Relaxed structures: Hg4Se2STe

In Hg4Se2STe, a fraction x of the Hg atoms was replaced by Zn. Every composition used one cell of 8 atoms with 4 of these sites, and the atoms and the lattice relaxed.

Hg4Se2STe (Pm), relaxed in r2SCAN (our DFT code):
{"group": "Pm", "cell": {"a": 7.205, "b": 4.389, "c": 7.612, "beta": 90.01}, "sites": [["Hg", "1a", 0.0242, 0, 0.1556], ["Hg", "1a", 0.4733, 0, 0.8231], ["Hg", "1b", 0.4997, 0.5, 0.3499], ["Hg", "1b", 0.9987, 0.5, 0.6718], ["S", "1a", 0.1179, 0, 0.8252], ["Se", "1b", 0.1279, 0.5, 0.3378], ["Se", "1b", 0.6238, 0.5, 0.6758], ["Te", "1a", 0.6312, 0, 0.1607]]}

Hg4Se2STe (Pm), relaxed in rVV10+U (VASP):
{"group": "Pm", "cell": {"a": 7.351, "b": 4.47, "c": 7.739, "beta": 90.01}, "sites": [["Hg", "1a", 0.0232, 0, 0.1554], ["Hg", "1a", 0.4699, 0, 0.8231], ["Hg", "1b", 0.5023, 0.5, 0.3513], ["Hg", "1b", 0.9987, 0.5, 0.6701], ["S", "1a", 0.1163, 0, 0.8243], ["Se", "1b", 0.1299, 0.5, 0.337], ["Se", "1b", 0.6246, 0.5, 0.6785], ["Te", "1a", 0.6316, 0, 0.1602]]}

Hg4Se2STe (Pm), relaxed in PBE0 (our DFT code):
{"group": "Pm", "cell": {"a": 7.184, "b": 4.386, "c": 7.598, "beta": 90.01}, "sites": [["Hg", "1a", 0.0229, 0, 0.1565], ["Hg", "1a", 0.4754, 0, 0.8228], ["Hg", "1b", 0.4995, 0.5, 0.3484], ["Hg", "1b", 0.9989, 0.5, 0.6724], ["S", "1a", 0.1187, 0, 0.8262], ["Se", "1b", 0.1273, 0.5, 0.3378], ["Se", "1b", 0.6234, 0.5, 0.6748], ["Te", "1a", 0.6304, 0, 0.1611]]}

Hg4Se2STe (Pm), relaxed in LDA (CP2K):
{"group": "Pm", "cell": {"a": 7.089, "b": 4.317, "c": 7.484, "beta": 90.02}, "sites": [["Hg", "1a", 0.0251, 0, 0.8448], ["Hg", "1a", 0.4731, 0, 0.1784], ["Hg", "1b", 0.4983, 0.5, 0.649], ["Hg", "1b", 0.9992, 0.5, 0.3276], ["S", "1a", 0.1175, 0, 0.1751], ["Se", "1b", 0.1273, 0.5, 0.6621], ["Se", "1b", 0.6246, 0.5, 0.3234], ["Te", "1a", 0.6315, 0, 0.8396]]}

ZnHg3Se2STe (Pm), relaxed in r2SCAN (our DFT code):
{"group": "Pm", "cell": {"a": 7.014, "b": 4.271, "c": 7.532, "beta": 90.63}, "sites": [["Hg", "1a", 0.0247, 0, 0.8482], ["Hg", "1b", 0.5046, 0.5, 0.6474], ["Hg", "1b", 0.9938, 0.5, 0.3198], ["S", "1a", 0.1429, 0, 0.1753], ["Se", "1b", 0.1226, 0.5, 0.657], ["Se", "1b", 0.6085, 0.5, 0.3109], ["Te", "1a", 0.6239, 0, 0.8597], ["Zn", "1a", 0.4755, 0, 0.1817]]}

ZnHg3Se2STe (Pm), relaxed in PBEsol (our DFT code):
{"group": "Pm", "cell": {"a": 6.955, "b": 4.243, "c": 7.456, "beta": 90.57}, "sites": [["Hg", "1a", 0.0249, 0, 0.849], ["Hg", "1b", 0.5044, 0.5, 0.6466], ["Hg", "1b", 0.9948, 0.5, 0.32], ["S", "1a", 0.1412, 0, 0.1762], ["Se", "1b", 0.1228, 0.5, 0.658], ["Se", "1b", 0.6093, 0.5, 0.3098], ["Te", "1a", 0.624, 0, 0.8588], ["Zn", "1a", 0.4752, 0, 0.1815]]}

ZnHg3Se2STe (Pm), relaxed in HSE06 (our DFT code):
{"group": "Pm", "cell": {"a": 7.007, "b": 4.301, "c": 7.497, "beta": 90.43}, "sites": [["Hg", "1a", 0.0217, 0, 0.8463], ["Hg", "1b", 0.5071, 0.5, 0.6481], ["Hg", "1b", 0.9959, 0.5, 0.3228], ["S", "1a", 0.1392, 0, 0.1754], ["Se", "1b", 0.1241, 0.5, 0.6596], ["Se", "1b", 0.6105, 0.5, 0.3106], ["Te", "1a", 0.6226, 0, 0.8559], ["Zn", "1a", 0.4755, 0, 0.1812]]}

Zn2Hg2Se2STe (Pm), relaxed in PBEsol (our DFT code):
{"group": "Pm", "cell": {"a": 6.872, "b": 4.146, "c": 7.26, "beta": 90.54}, "sites": [["Hg", "1a", 0.0166, 0, 0.1578], ["Hg", "1a", 0.4727, 0, 0.8148], ["S", "1a", 0.1031, 0, 0.8115], ["Se", "1b", 0.1437, 0.5, 0.3579], ["Se", "1b", 0.6449, 0.5, 0.6575], ["Te", "1a", 0.6132, 0, 0.1742], ["Zn", "1b", 0.005, 0.5, 0.6703], ["Zn", "1b", 0.4975, 0.5, 0.356]]}

Zn2Hg2Se2STe (Pm), relaxed in rVV10+U (VASP):
{"group": "Pm", "cell": {"a": 7.039, "b": 4.224, "c": 7.433, "beta": 90.63}, "sites": [["Hg", "1a", 0.0142, 0, 0.1588], ["Hg", "1a", 0.4718, 0, 0.8138], ["S", "1a", 0.1004, 0, 0.8093], ["Se", "1b", 0.1469, 0.5, 0.362], ["Se", "1b", 0.6488, 0.5, 0.654], ["Te", "1a", 0.6108, 0, 0.1747], ["Zn", "1b", 0.0058, 0.5, 0.6705], ["Zn", "1b", 0.4979, 0.5, 0.3568]]}

Zn2Hg2Se2STe (Pm), relaxed in PBE0 (our DFT code):
{"group": "Pm", "cell": {"a": 6.921, "b": 4.195, "c": 7.323, "beta": 90.48}, "sites": [["Hg", "1a", 0.0163, 0, 0.1594], ["Hg", "1a", 0.4756, 0, 0.8157], ["S", "1a", 0.1051, 0, 0.813], ["Se", "1b", 0.142, 0.5, 0.3563], ["Se", "1b", 0.6423, 0.5, 0.6573], ["Te", "1a", 0.6141, 0, 0.1738], ["Zn", "1b", 0.004, 0.5, 0.6706], ["Zn", "1b", 0.4972, 0.5, 0.3538]]}

Zn2Hg2Se2STe (Pm), relaxed in HSE06 (our DFT code):
{"group": "Pm", "cell": {"a": 6.927, "b": 4.2, "c": 7.329, "beta": 90.47}, "sites": [["Hg", "1a", 0.0163, 0, 0.1593], ["Hg", "1a", 0.4758, 0, 0.8158], ["S", "1a", 0.1052, 0, 0.813], ["Se", "1b", 0.1418, 0.5, 0.3561], ["Se", "1b", 0.6421, 0.5, 0.6574], ["Te", "1a", 0.6142, 0, 0.1739], ["Zn", "1b", 0.004, 0.5, 0.6706], ["Zn", "1b", 0.4971, 0.5, 0.3539]]}

Zn2Hg2Se2STe (Pm), relaxed in LDA (CP2K):
{"group": "Pm", "cell": {"a": 6.821, "b": 4.112, "c": 7.203, "beta": 90.59}, "sites": [["Hg", "1a", 0.0182, 0, 0.1581], ["Hg", "1a", 0.4722, 0, 0.8133], ["S", "1a", 0.1023, 0, 0.8112], ["Se", "1b", 0.1436, 0.5, 0.3591], ["Se", "1b", 0.6452, 0.5, 0.6573], ["Te", "1a", 0.6131, 0, 0.174], ["Zn", "1b", 0.0046, 0.5, 0.6712], ["Zn", "1b", 0.4973, 0.5, 0.3557]]}

Zn3HgSe2STe (Pm), relaxed in r2SCAN (our DFT code):
{"group": "Pm", "cell": {"a": 6.815, "b": 4.115, "c": 7.099, "beta": 90.39}, "sites": [["Hg", "1a", 0.4713, 0, 0.8279], ["S", "1a", 0.0968, 0, 0.8268], ["Se", "1b", 0.1328, 0.5, 0.3352], ["Se", "1b", 0.6385, 0.5, 0.6562], ["Te", "1a", 0.6394, 0, 0.1806], ["Zn", "1a", 0.0258, 0, 0.1571], ["Zn", "1b", 0.492, 0.5, 0.3473], ["Zn", "1b", 0, 0.5, 0.6689]]}

Zn3HgSe2STe (Pm), relaxed in PBEsol (our DFT code):
{"group": "Pm", "cell": {"a": 6.761, "b": 4.089, "c": 7.045, "beta": 90.37}, "sites": [["Hg", "1a", 0.4709, 0, 0.8281], ["S", "1a", 0.0972, 0, 0.8259], ["Se", "1b", 0.1321, 0.5, 0.3346], ["Se", "1b", 0.638, 0.5, 0.6577], ["Te", "1a", 0.6397, 0, 0.1811], ["Zn", "1a", 0.0263, 0, 0.1562], ["Zn", "1b", 0.0006, 0.5, 0.6687], ["Zn", "1b", 0.4917, 0.5, 0.3477]]}

Zn3HgSe2STe (Pm), relaxed in HSE06 (our DFT code):
{"group": "Pm", "cell": {"a": 6.829, "b": 4.133, "c": 7.143, "beta": 90.34}, "sites": [["Hg", "1a", 0.474, 0, 0.8269], ["S", "1a", 0.0997, 0, 0.8274], ["Se", "1b", 0.1311, 0.5, 0.3357], ["Se", "1b", 0.6364, 0.5, 0.6568], ["Te", "1a", 0.638, 0, 0.179], ["Zn", "1a", 0.0258, 0, 0.1573], ["Zn", "1b", 0.0001, 0.5, 0.6701], ["Zn", "1b", 0.4915, 0.5, 0.3468]]}

Zn4Se2STe (Pm), relaxed in r2SCAN (our DFT code):
{"group": "Pm", "cell": {"a": 6.62, "b": 4.037, "c": 6.983, "beta": 90.0}, "sites": [["S", "1a", 0.1211, 0, 0.8262], ["Se", "1b", 0.1261, 0.5, 0.3383], ["Se", "1b", 0.6235, 0.5, 0.6735], ["Te", "1a", 0.63, 0, 0.1621], ["Zn", "1a", 0.0252, 0, 0.155], ["Zn", "1a", 0.4766, 0, 0.8196], ["Zn", "1b", 0.4941, 0.5, 0.35], ["Zn", "1b", 0.9999, 0.5, 0.6754]]}

Zn4Se2STe (Pm), relaxed in rVV10+U (VASP):
{"group": "Pm", "cell": {"a": 6.691, "b": 4.077, "c": 7.05, "beta": 90.01}, "sites": [["S", "1a", 0.1207, 0, 0.8259], ["Se", "1b", 0.1266, 0.5, 0.3385], ["Se", "1b", 0.6234, 0.5, 0.6741], ["Te", "1a", 0.6305, 0, 0.1614], ["Zn", "1a", 0.0257, 0, 0.1545], ["Zn", "1a", 0.4747, 0, 0.8195], ["Zn", "1b", 0.4952, 0.5, 0.35], ["Zn", "1b", 0.9997, 0.5, 0.676]]}

Zn4Se2STe (Pm), relaxed in PBE0 (our DFT code):
{"group": "Pm", "cell": {"a": 6.648, "b": 4.053, "c": 7.024, "beta": 90.0}, "sites": [["S", "1a", 0.1209, 0, 0.8266], ["Se", "1b", 0.1259, 0.5, 0.3384], ["Se", "1b", 0.6233, 0.5, 0.6732], ["Te", "1a", 0.6298, 0, 0.1618], ["Zn", "1a", 0.0254, 0, 0.1553], ["Zn", "1a", 0.4768, 0, 0.8195], ["Zn", "1b", 0, 0.5, 0.6755], ["Zn", "1b", 0.4943, 0.5, 0.3497]]}

Zn4Se2STe (Pm), relaxed in HSE06 (our DFT code):
{"group": "Pm", "cell": {"a": 6.653, "b": 4.058, "c": 7.031, "beta": 90.0}, "sites": [["S", "1a", 0.1209, 0, 0.8266], ["Se", "1b", 0.1258, 0.5, 0.3384], ["Se", "1b", 0.6233, 0.5, 0.6732], ["Te", "1a", 0.6298, 0, 0.1618], ["Zn", "1a", 0.0254, 0, 0.1554], ["Zn", "1a", 0.4769, 0, 0.8196], ["Zn", "1b", 0, 0.5, 0.6754], ["Zn", "1b", 0.4944, 0.5, 0.3497]]}
